Computed properties of W2P3N (Cm)

W2P3N was modelled from WN2 (P-6m2) by replacing 75% of the N by P in an ordered pattern.

How was it computed?
Structure relaxed by PBEsol in a DFT program. Relaxed separately: the machine-learned potential PET-OMat-S.

Computing times, on virtual CPUs of a shared Intel Xeon (Granite Rapids) server
Method | k-points | One run
PBEsol | 8×8×8 | 79 s on 1 CPU
r2SCAN | 8×8×8 | 3.4 min on 1 CPU
PET-OMat-S | n/a | under 1 s on 1 CPU
One run is the wall time to compute the 6-atom cell from scratch, at fixed geometry with those k-points, plus any analysis of its bands, orbitals and charges, which differs between methods.

The formation energy's elemental references include orthorhombic P.

Where are the atoms?
The crystal is monoclinic (Cm). Its primitive cell in POSCAR format:
W2P3N
1.0
2.7702 0 -1.5994
-2.7833 4.7383 -1.6219
0.0376 4.7685 3.2638
P N W
3 1 2
Direct
0.3909 0.4114 0.3703
0.9138 0.9037 0.9238
0.6065 0.6102 0.6028
0.1027 0.0931 0.1123
0.7321 0.3834 0.0808
0.2541 0.9314 0.5767

What does the calculation predict?
Property | PBEsol | PET-OMat-S
Formation energy (eV/atom) | −0.280 | −0.173
Volume per atom (Å³) | 14.30 | 14.69
Bulk modulus (GPa) | 196 | 172
Shear modulus (GPa) | 93 | 86
Debye temperature from elasticity (K) | 436 | 421

It has no band gap in PBEsol.

What is known of its stability?
At 0 K, PBEsol finds no imaginary vibration at the zone centre. Its PBEsol energy of mixing from WN2 and WP2 in the P-6m2 structure is +166 meV/atom.